Tetragonal Ca2CdZnO4 from first principles

Ca2CdZnO4 was modelled from Mg2CdZnO4 (I-42m) by replacing Mg by Ca.

We optimised the atoms and lattice with plane-wave PBEsol in our DFT code, keeping the symmetry. We then ran TASK (VASP) on the result. For comparison we relaxed it with the hybrid HSE06 (our DFT code) and the machine-learned potential PET-OMat-S.

Computing times, on virtual CPUs of a shared Intel Xeon server
Method | k-points | One run
PBEsol (our DFT code) | 10×10×10 | 2.9 min on 1 CPU
TASK (VASP) | 10×10×10 | not given
HSE06 (our DFT code) | 10×10×10 | 68 s on 16 CPUs
RPA@r2SCAN (VASP) | n/a | not given
PET-OMat-S | n/a | under 1 s on 1 CPU
One run is the wall time to compute the 8-atom cell from scratch, at fixed geometry with those k-points, plus any analysis of its bands, orbitals and charges, which differs between methods. The RPA's time for a cell covers about twenty starts of its program, on the primitive cell and several k-meshes, which count as one run.

TASK is a meta-GGA for band gaps, whose exchange depends strongly on the kinetic energy density, with LDA correlation.

Band gap (eV): PBEsol gives 1.41, HSE06 gives 3.00, TASK gives 2.92
Formation energy (eV/atom): PBEsol gives −2.032, HSE06 gives −2.030
Volume per atom (Å³): PBEsol gives 15.14, HSE06 gives 15.56, PET-OMat-S gives 16.11
Bulk modulus (GPa): PET-OMat-S gives 87
Harmonic-mean electron mass (m_e): PBEsol gives 0.304, HSE06 gives 0.344
Harmonic-mean hole mass (m_e): PBEsol gives 2.42, HSE06 gives 2.37
Highest TO phonon at Γ (cm⁻¹): PBEsol gives 491, PET-OMat-S gives 467

In PBEsol the gap is indirect; the valence edge is mainly O p; the conduction edge is mainly Ca s and O s. r2SCAN in our DFT code has no result, as it relaxes the crystal to another structure.

At 0 K, PBEsol finds no imaginary vibration at the zone centre. The RPA's numerical error is about 5 meV per atom in a crystal with a clear gap and 15 in one without, or at times three times that, so it doesn't resolve smaller differences. In RPA@r2SCAN (VASP), at the PBEsol geometry and so with some strain energy, this crystal's formation energy from the elements is −2.195 eV/atom.

The crystal is tetragonal (I-42m). Its primitive cell in POSCAR format:
Ca2CdZnO4
1.0
2.607 -2.607 4.4552
-2.607 2.607 4.4552
-2.607 -2.607 -4.4552
O Ca Zn Cd
4 2 1 1
Direct
0.1542 0.6199 0
0.3801 0.3801 0.5342
0.6199 0.1542 0
0.8458 0.8458 0.4658
0.25 0.75 0.5
0.75 0.25 0.5
0.5 0.5 0
0 0 0

Ca has 4 O at 2.21 Å; Zn has 4 O at 1.99 Å; Cd has 4 O at 2.21 Å.